Relaxed structures: RbSbF3Br

In RbSbF3Br, one Sb atom in 6 was replaced by Mg, P or Ge. All runs used one cell of 36 atoms, in which the atoms and the lattice relaxed.

RbSbF3Br (P-1), relaxed in HSE06:
{"group": "P-1", "cell": {"a": 4.591, "b": 7.843, "c": 9.029, "alpha": 110.3, "beta": 99.34, "gamma": 103.62}, "sites": [["Br", "2i", 0.4466, 0.2772, 0.0788], ["F", "2i", 0.2255, 0.2588, 0.7031], ["F", "2i", 0.3089, 0.6298, 0.4133], ["F", "2i", 0.393, 0.9386, 0.3115], ["Rb", "2i", 0.0121, 0.1855, 0.3496], ["Sb", "2i", 0.3254, 0.662, 0.207]]}

RbSbF3Br (P-1), relaxed in PBEsol:
{"group": "P-1", "cell": {"a": 4.419, "b": 7.656, "c": 8.973, "alpha": 110.05, "beta": 99.78, "gamma": 103.75}, "sites": [["Br", "2i", 0.4392, 0.2723, 0.0711], ["F", "2i", 0.2142, 0.2615, 0.703], ["F", "2i", 0.3034, 0.6183, 0.4117], ["F", "2i", 0.3996, 0.9467, 0.3127], ["Rb", "2i", 0.0213, 0.1945, 0.3555], ["Sb", "2i", 0.31, 0.6589, 0.203]]}

RbSbF3Br (P-1), relaxed in r2SCAN:
{"group": "P-1", "cell": {"a": 4.494, "b": 7.7, "c": 8.97, "alpha": 110.42, "beta": 100.05, "gamma": 104.07}, "sites": [["Br", "2i", 0.4371, 0.2677, 0.0717], ["F", "2i", 0.2208, 0.2583, 0.6989], ["F", "2i", 0.3052, 0.6233, 0.415], ["F", "2i", 0.3963, 0.9446, 0.3188], ["Rb", "2i", 0.015, 0.1892, 0.3506], ["Sb", "2i", 0.3141, 0.6608, 0.2078]]}

RbSbF3Br (P-1), relaxed in r2SCAN+rVV10:
{"group": "P-1", "cell": {"a": 4.412, "b": 7.597, "c": 8.842, "alpha": 112.67, "beta": 95.98, "gamma": 104.21}, "sites": [["Br", "2i", 0.3638, 0.1956, 0.9337], ["F", "2i", 0.0747, 0.6258, 0.6776], ["F", "2i", 0.1149, 0.7975, 0.4167], ["F", "2i", 0.4775, 0.4368, 0.6959], ["Rb", "2i", 0.3342, 0.1575, 0.3487], ["Sb", "2i", 0.0964, 0.4517, 0.7917]]}

RbSbF3Br (P-1), relaxed in HISS:
{"group": "P-1", "cell": {"a": 4.504, "b": 7.859, "c": 8.98, "alpha": 110.23, "beta": 99.96, "gamma": 103.39}, "sites": [["Br", "2i", 0.4448, 0.2779, 0.0789], ["F", "2i", 0.2264, 0.2607, 0.7034], ["F", "2i", 0.3092, 0.6336, 0.415], ["F", "2i", 0.3906, 0.9371, 0.3116], ["Rb", "2i", 0.0099, 0.1847, 0.3462], ["Sb", "2i", 0.3162, 0.6629, 0.2077]]}

P substituting for Sb in RbSbF3Br (P-1), 1 in 6, relaxed in HSE06:
36
Lattice="3.069 -3.6511 8.0094 -3.5206 4.0634 7.9111 -7.4461 -7.729 -0.0681" pbc="T T T"
Br -5.915 -5.962 0.47
Sb -2.839 -3.425 1.56
F -3.379 -1.707 2.344
F -1.152 -3.076 2.454
Rb -0.884 0.054 2.63
F -3.343 -4.374 3.213
F -5.85 -6.974 4.632
F -3.029 0.673 4.559
Rb -0.683 -3.749 5.285
Rb -5.295 -3.748 5.38
F -2.951 -2.02 5.436
F -5.119 -0.605 5.514
F 1.602 -1.966 5.57
F -0.535 -0.504 5.589
Sb -6.218 -7.942 6.316
Sb -3.348 -0.283 6.251
Br -2.919 -5.571 7.171
Br -7.752 -5.492 7.272
Br -4.746 -1.812 8.585
Br -0.202 -1.762 8.623
Sb -1.694 0.713 9.627
P -4.411 -6.967 9.799
F -2.92 -6.79 10.321
F -4.868 -5.538 10.321
F -7.412 -6.694 10.363
F -9.591 -5.292 10.381
Rb -7.236 -3.47 10.637
Rb -2.403 -3.41 10.739
F -4.87 -7.801 11.08
F -2.078 -0.284 11.29
F -4.7 -3.096 12.449
Rb -7.083 -7.32 13.25
F -4.624 -5.733 13.339
F -6.826 -4.319 13.396
Sb -5.076 -3.992 14.189
Br -1.809 -1.461 15.309

P substituting for Sb in RbSbF3Br (P-1), 1 in 6, relaxed in PBEsol:
36
Lattice="2.9196 -3.5723 7.9717 -3.4789 3.875 7.8775 -7.1584 -7.3988 0.0378" pbc="T T T"
Br -5.688 -5.695 0.54
Sb -2.741 -3.311 1.558
F -3.223 -1.568 2.392
F -1.02 -2.979 2.464
Rb -0.884 0.117 2.686
F -3.187 -4.299 3.245
F -2.966 0.773 4.593
F -5.652 -6.589 4.742
Rb -0.729 -3.748 5.218
Rb -5.169 -3.675 5.348
F -2.899 -2.022 5.399
F 1.479 -2.003 5.531
F -5.032 -0.566 5.543
F -0.623 -0.492 5.538
Sb -3.219 -0.275 6.277
Sb -5.999 -7.634 6.426
Br -2.872 -5.358 7.356
Br -7.564 -5.264 7.384
Br -4.636 -1.802 8.536
Br -0.332 -1.784 8.482
Sb -1.791 0.625 9.559
P -4.269 -6.779 9.766
F -2.77 -6.6 10.341
F -4.726 -5.34 10.341
F -7.175 -6.492 10.38
F -9.306 -5.023 10.469
Rb -7.021 -3.365 10.722
Rb -2.398 -3.333 10.781
F -4.73 -7.654 11.057
F -2.099 -0.432 11.24
F -4.636 -2.886 12.507
Rb -6.938 -7.161 13.177
F -4.563 -5.617 13.328
F -6.745 -4.174 13.448
Sb -4.962 -3.873 14.247
Br -1.833 -1.452 15.346

P substituting for Sb in RbSbF3Br (P-1), 1 in 6, relaxed in r2SCAN:
36
Lattice="2.9277 -3.6295 7.9547 -3.5386 3.8976 7.8615 -7.2072 -7.4543 0.0765" pbc="T T T"
Br -5.766 -5.756 0.557
Sb -2.787 -3.331 1.614
F -1.064 -3.001 2.472
F -3.272 -1.614 2.454
Rb -0.875 0.091 2.677
F -3.215 -4.305 3.291
F -3 0.73 4.566
F -5.699 -6.705 4.731
Rb -0.731 -3.765 5.228
Rb -5.229 -3.7 5.353
F -2.922 -2.019 5.362
F 1.511 -2.01 5.475
F -5.07 -0.604 5.493
F -0.596 -0.531 5.54
Sb -3.283 -0.299 6.232
Sb -6.019 -7.722 6.414
Br -2.908 -5.394 7.318
Br -7.592 -5.297 7.402
Br -4.741 -1.855 8.536
Br -0.294 -1.842 8.516
Sb -1.8 0.604 9.568
P -4.389 -6.82 9.861
F -2.878 -6.651 10.37
F -7.252 -6.552 10.427
F -4.821 -5.389 10.425
F -9.401 -5.13 10.514
Rb -7.11 -3.413 10.685
Rb -2.457 -3.404 10.712
F -4.811 -7.685 11.15
F -2.128 -0.428 11.235
F -4.703 -2.972 12.474
Rb -7.015 -7.255 13.226
F -4.629 -5.659 13.293
F -6.806 -4.237 13.409
Sb -5.04 -3.934 14.2
Br -1.935 -1.496 15.287

P substituting for Sb in RbSbF3Br (P-1), 1 in 6, relaxed in r2SCAN+rVV10:
36
Lattice="2.8292 -3.5905 7.8608 -3.5326 3.8139 7.7913 -7.0595 -7.3055 0.1425" pbc="T T T"
Br -5.675 -5.651 0.586
Sb -2.765 -3.267 1.624
F -1.031 -2.96 2.476
F -3.216 -1.555 2.486
Rb -0.874 0.136 2.67
F -3.165 -4.259 3.302
F -2.974 0.759 4.53
F -5.605 -6.553 4.73
Rb -0.747 -3.746 5.183
Rb -5.167 -3.664 5.321
F -2.898 -2.011 5.296
F 1.456 -2.016 5.396
F -5.026 -0.586 5.449
F -0.632 -0.525 5.47
Sb -3.229 -0.299 6.185
Sb -5.897 -7.585 6.414
Br -2.883 -5.285 7.335
Br -7.481 -5.178 7.413
Br -4.731 -1.858 8.444
Br -0.358 -1.859 8.39
Sb -1.871 0.568 9.471
P -4.375 -6.724 9.806
F -2.861 -6.561 10.316
F -7.164 -6.459 10.385
F -4.793 -5.295 10.389
F -9.289 -5.023 10.503
Rb -7.03 -3.359 10.621
Rb -2.491 -3.366 10.609
F -4.783 -7.606 11.092
F -2.168 -0.485 11.132
F -4.683 -2.896 12.384
Rb -6.957 -7.184 13.131
F -4.615 -5.6 13.173
F -6.771 -4.167 13.312
Sb -4.996 -3.885 14.101
Br -1.99 -1.477 15.179

P substituting for Sb in RbSbF3Br (P-1), 1 in 6, relaxed in HISS:
36
Lattice="2.9649 -3.6614 7.9271 -3.5139 4.0889 7.8793 -7.3021 -7.7487 -0.0248" pbc="T T T"
Br -5.812 -5.971 0.498
Sb -2.819 -3.425 1.57
F -1.122 -3.096 2.431
F -3.32 -1.711 2.354
Rb -0.883 0.07 2.59
F -3.29 -4.345 3.232
F -2.996 0.652 4.526
F -5.763 -7.023 4.619
Rb -0.703 -3.758 5.272
Rb -5.233 -3.748 5.4
F -2.926 -2.012 5.416
F 1.534 -1.957 5.529
F -5.062 -0.585 5.504
F -0.571 -0.486 5.559
Sb -3.288 -0.279 6.217
Sb -6.107 -7.959 6.306
Br -2.901 -5.601 7.135
Br -7.664 -5.497 7.254
Br -0.277 -1.757 8.55
Br -4.728 -1.8 8.552
Sb -1.771 0.733 9.574
P -4.417 -6.978 9.757
F -2.921 -6.817 10.246
F -7.336 -6.713 10.314
F -4.841 -5.548 10.274
F -2.178 2.452 10.394
Rb -7.165 -3.477 10.579
Rb -2.426 -3.423 10.644
F -4.852 -7.794 11.044
F -2.118 -0.239 11.24
F -4.693 -3.124 12.37
Rb -7.042 -7.324 13.21
F -4.622 -5.731 13.265
F -6.793 -4.309 13.345
Sb -5.039 -3.998 14.108
Br -1.873 -1.454 15.213

Ge substituting for Sb in RbSbF3Br (P-1), 1 in 6, spin-polarized, relaxed in HSE06:
36
Lattice="3.1243 -3.5539 8.1811 -3.411 3.9459 8.0147 -7.4423 -7.5665 -0.133" pbc="T T T"
Br -6.033 -5.638 0.623
Sb -2.828 -3.3 1.671
F -1.035 -3.029 2.383
F -3.159 -1.553 2.5
Rb -0.882 0.226 2.79
F -3.125 -4.284 3.353
F -5.74 -6.807 4.727
F -3.043 0.721 4.693
Rb -5.308 -3.788 5.27
Rb -0.692 -3.656 5.299
F -2.999 -2.002 5.522
F -5.165 -0.577 5.57
F -0.471 -0.538 5.627
F 1.703 -1.954 5.67
Sb -6.202 -7.804 6.373
Sb -3.408 -0.271 6.363
Br -7.796 -5.348 7.267
Br -2.997 -5.481 7.556
Br -4.814 -1.837 8.608
Br -0.244 -1.807 8.655
Sb -1.674 0.689 9.726
Ge -3.996 -6.892 9.831
F -7.347 -6.589 10.323
F -4.694 -5.33 10.384
F -9.492 -5.15 10.455
F -2.442 -6.554 10.66
Rb -7.008 -3.604 10.771
Rb -2.39 -3.461 10.872
F -4.662 -7.866 11.201
F -1.991 -0.314 11.401
F -4.543 -2.894 12.745
Rb -6.902 -7.324 13.099
F -4.481 -5.625 13.547
F -6.629 -4.208 13.666
Sb -4.86 -3.902 14.405
Br -1.774 -1.389 15.526

Ge substituting for Sb in RbSbF3Br (P-1), 1 in 6, spin-polarized, relaxed in PBEsol:
36
Lattice="2.9709 -3.5102 8.1135 -3.3675 3.8234 7.9641 -7.1714 -7.3562 -0.0427" pbc="T T T"
Br -5.785 -5.52 0.636
Sb -2.774 -3.234 1.663
F -3.042 -1.462 2.517
Rb -0.841 0.238 2.813
F -3.028 -4.281 3.35
F -2.992 0.748 4.669
F -5.595 -6.589 4.767
Rb -5.185 -3.73 5.247
Rb -0.704 -3.639 5.227
F -2.953 -2.037 5.495
F 1.584 -1.992 5.625
F -5.09 -0.568 5.576
F -0.58 -0.552 5.58
Sb -6.017 -7.61 6.444
Sb -3.286 -0.279 6.364
Br -7.628 -5.22 7.3
Br -2.92 -5.318 7.627
Br -4.7 -1.822 8.539
Br -0.34 -1.835 8.513
Sb -1.729 0.618 9.623
Ge -3.93 -6.741 9.789
F -7.085 -6.481 10.271
F -4.587 -5.162 10.412
F -4.32 0.846 10.367
F -9.198 -4.991 10.485
F -2.344 -6.43 10.631
Rb -6.821 -3.479 10.832
Rb -2.353 -3.37 10.881
F -4.556 -7.744 11.189
F -1.978 -0.426 11.321
F -4.482 -2.786 12.724
Rb -6.772 -7.186 13.03
F -4.447 -5.578 13.517
F -6.558 -4.095 13.675
Sb -4.744 -3.833 14.403
Br -1.813 -1.413 15.491

Ge substituting for Sb in RbSbF3Br (P-1), 1 in 6, spin-polarized, relaxed in r2SCAN:
36
Lattice="2.9822 -3.5601 8.0704 -3.4319 3.8298 7.9199 -7.2394 -7.3965 0.0003" pbc="T T T"
Br -5.901 -5.566 0.661
Sb -2.804 -3.251 1.703
F -1.004 -2.991 2.432
F -3.108 -1.511 2.561
Rb -0.864 0.209 2.792
F -3.08 -4.278 3.373
F -3.033 0.715 4.628
F -5.663 -6.673 4.751
Rb -5.255 -3.752 5.257
Rb -0.722 -3.671 5.251
F -2.982 -2.026 5.432
F -5.128 -0.588 5.533
F 1.601 -1.99 5.559
F -0.562 -0.57 5.57
Sb -3.342 -0.298 6.304
Sb -6.06 -7.672 6.424
Br -7.677 -5.22 7.321
Br -2.994 -5.359 7.574
Br -4.772 -1.881 8.527
Br -0.301 -1.888 8.527
Sb -1.757 0.593 9.612
Ge -4.024 -6.819 9.797
F -7.202 -6.529 10.307
F -4.679 -5.255 10.398
F -9.334 -5.089 10.518
F -2.443 -6.501 10.595
Rb -6.934 -3.538 10.75
Rb -2.423 -3.437 10.798
F -4.628 -7.801 11.195
F -2.03 -0.432 11.292
F -4.571 -2.858 12.645
Rb -6.865 -7.258 13.048
F -4.514 -5.604 13.407
F -6.643 -4.17 13.579
Sb -4.85 -3.892 14.305
Br -1.856 -1.43 15.404

Ge substituting for Sb in RbSbF3Br (P-1), 1 in 6, spin-polarized, relaxed in r2SCAN+rVV10:
36
Lattice="2.8821 -3.533 7.956 -3.4288 3.759 7.8308 -7.1044 -7.2815 0.0665" pbc="T T T"
Br -5.809 -5.51 0.678
Sb -2.794 -3.212 1.703
F -0.991 -2.965 2.441
F -3.077 -1.477 2.57
Rb -0.863 0.213 2.76
F -3.055 -4.263 3.363
F -3.007 0.728 4.573
F -5.592 -6.564 4.738
Rb -5.193 -3.722 5.233
Rb -0.737 -3.659 5.207
F -2.959 -2.025 5.357
F 1.537 -1.996 5.482
F -5.085 -0.574 5.478
F -0.608 -0.562 5.506
Sb -3.286 -0.302 6.244
Sb -5.958 -7.563 6.419
Br -7.573 -5.12 7.328
Br -2.961 -5.273 7.52
Br -4.75 -1.893 8.42
Br -0.349 -1.906 8.407
Sb -1.815 0.554 9.503
Ge -4.041 -6.747 9.7
F -7.116 -6.469 10.25
F -4.678 -5.179 10.303
F -2.456 -6.434 10.497
F -9.233 -5.023 10.498
Rb -6.883 -3.478 10.666
Rb -2.455 -3.392 10.676
F -4.621 -7.728 11.105
F -2.067 -0.488 11.176
F -4.57 -2.81 12.505
Rb -6.82 -7.187 12.957
F -4.512 -5.562 13.231
F -6.625 -4.127 13.448
Sb -4.818 -3.862 14.158
Br -1.903 -1.422 15.26

Ge substituting for Sb in RbSbF3Br (P-1), 1 in 6, spin-polarized, relaxed in HISS:
36
Lattice="3.0211 -3.5584 8.0902 -3.4119 3.9508 7.9689 -7.3188 -7.5697 -0.0819" pbc="T T T"
Br -5.952 -5.623 0.677
Sb -2.827 -3.301 1.68
F -3.127 -1.563 2.502
Rb -0.896 0.238 2.753
F -3.096 -4.265 3.359
F -5.673 -6.826 4.724
F -3.024 0.708 4.659
Rb -5.249 -3.801 5.294
Rb -0.712 -3.661 5.293
F -5.675 -9.508 5.534
F -2.983 -1.988 5.48
F -5.121 -0.559 5.555
F -0.507 -0.523 5.589
Sb -3.359 -0.27 6.323
Sb -6.113 -7.802 6.367
Br -7.734 -5.344 7.245
Br -2.969 -5.486 7.524
Br -4.801 -1.841 8.558
Br -0.31 -1.812 8.572
Sb -1.758 0.694 9.656
Ge -4.01 -6.909 9.776
F -7.306 -6.597 10.274
F -4.687 -5.349 10.321
F -4.445 0.905 10.338
F -2.106 2.412 10.512
F -2.462 -6.575 10.593
Rb -6.965 -3.618 10.7
Rb -2.429 -3.469 10.755
F -4.665 -7.861 11.146
F -2.043 -0.288 11.33
F -4.544 -2.917 12.655
Rb -6.882 -7.327 13.041
F -4.483 -5.618 13.451
F -6.603 -4.198 13.605
Sb -4.828 -3.906 14.309
Br -1.84 -1.391 15.408
